Cubic NpZn3 from first principles

This crystal was derived from NpGa3 (Pm-3m) by replacing Ga by Zn.

PBEsol: plane-wave DFT (our DFT code), gave the structure
HSE06: hybrid DFT (our DFT code), relaxed for itself

Computing times, on virtual CPUs of a shared AMD EPYC server
Method | k-points | One run
PBEsol (our DFT code) | 9×9×9 | 71 s on 1 CPU
r2SCAN (our DFT code) | 9×9×9 | 1.8 min on 1 CPU
HSE06 (our DFT code) | 9×9×9 | 3.9 min on 16 CPUs
One run is the wall time to compute the 8-atom cell from scratch, at fixed geometry with those k-points, plus any analysis of its bands, orbitals and charges, which differs between methods.

A machine-learned potential finds that this structure, once disturbed, distorts and gains at least 120 meV per atom. Several 5f metals to which DFT gives moments, such as δ-Pu and UAl2, really have no magnetic order. Spin-orbit coupling is left out of the properties listed below, though it is strong in a 5f shell. Spin-orbit coupling splits 5f bands by about 1 eV, so the gaps, masses and densities of states of a method without it are rough. PBEsol: Without a Hubbard U, the 5f levels lie too near the Fermi level, and PBEsol's volumes for magnetic 5f compounds are typically 4 to 5% below the measured ones. HSE06: A partly filled 5f shell can settle in one of several states, which need not be the lowest, nor the same in every cell. HSE06 tends to make a metal's bands too wide and its moments too large, so a GGA is often nearer to measurement. The density of states is a broadened average over interpolated bands, and can be 20% or more from the value at the Fermi level itself. Bulk NpZn3 was computed with one antiparallel order, which can lower its symmetry. At its relaxed geometry under PBEsol, the parallel order ends about 55 meV per magnetic atom lower, so the moment, gap and stability given are not the ground state's.

Property | Method and value
Formation energy (eV/atom) | PBEsol gives 0.436
Volume per atom (Å³) | PBEsol gives 18.62, HSE06 gives 19.78
Bulk modulus (GPa) | PBEsol gives 75
Density of states within 0.4 eV of E_F (states/eV per atom) | PBEsol gives 2.33, HSE06 gives 0.91

It has no band gap in PBEsol, and the states at the Fermi level are mainly Np f. It has none in HSE06 either. r2SCAN in our DFT code disagrees on the formation energy, giving 0.073 eV/atom. OptPBE-vdW in the program VASP disagrees on the formation energy, giving 0.192 eV/atom.

At 0 K, PBEsol finds it unstable in this magnetic order. In PBEsol it is unstable against its elements.

data_NpZn3
_symmetry_space_group_name_H-M 'Pm-3m'
_symmetry_Int_Tables_number 221
_cell_length_a 4.207
_cell_length_b 4.207
_cell_length_c 4.207
_cell_angle_alpha 90
_cell_angle_beta 90
_cell_angle_gamma 90
loop_
_atom_site_label
_atom_site_fract_x
_atom_site_fract_y
_atom_site_fract_z
Zn1 0 0.5 0.5
Np1 0 0 0